Orthorhombic CoCrS2Br2 from first principles

The starting structure is that of CrSBr (Pmmn), with 1/2 of the Cr replaced by Co in one ordered arrangement.

Method
The geometry is from rVV10 (our DFT code, 420 eV cutoff) under symmetry constraints. Single-point runs followed with LDA (VASP).

Computing times, on virtual CPUs of a shared Intel Xeon (Granite Rapids) server
Method | k-points | One run
rVV10 (our DFT code) | 10×8×5 | 94 s on 4 CPUs
r2SCAN (our DFT code) | 10×8×5 | 3.7 min on 2 CPUs
HSE03 (our DFT code) | 6×4×3 | 5.6 min on 2 CPUs
One run is the wall time to compute the 6-atom cell from scratch, at fixed geometry with those k-points, plus any analysis of its bands, orbitals and charges, which differs between methods.

The density of states is a broadened average over interpolated bands, and can be 20% or more from the value at the Fermi level itself. The orbitals' densities at the program's own Fermi level add up to more than the rVV10 density of states. Two such values in three are over 10% too low, and some by half. The formation energy's elemental references include the Br2 molecule and the S8 molecule. Bulk CoCrS2Br2 was computed with parallel spins. At its relaxed geometry under rVV10, the lower of two antiparallel starts ends within 15 meV per magnetic atom, so the true order is left open. The geometry comes from the rVV10 functional, which tends to make lattice constants too large, by up to about 3%.

Properties
Formation energy (eV/atom): rVV10 gives −0.732
Spin moment per atom (μB): rVV10 gives 0.50, LDA gives 0.49
Volume per atom (Å³): rVV10 gives 21.30
Density of states at E_F (states/eV per atom): rVV10 gives 0.19, LDA gives 0.31

It has no band gap in rVV10. Local-orbital LDA in the program SIESTA disagrees on the volume per atom, giving 19.47 Å³.

Structure
{"space_group": "Pmm2 (No. 25)", "abc_angstrom": [3.5, 4.644, 7.861], "angles": [90, 90, 90], "sites": [["S", "1d", 0.5, 0.5, 0.9254], ["S", "1a", 0, 0, 0.0588], ["Cr", "1b", 0, 0.5, 0.129], ["Co", "1c", 0.5, 0, 0.8707], ["Br", "1a", 0, 0, 0.6547], ["Br", "1d", 0.5, 0.5, 0.3614]]}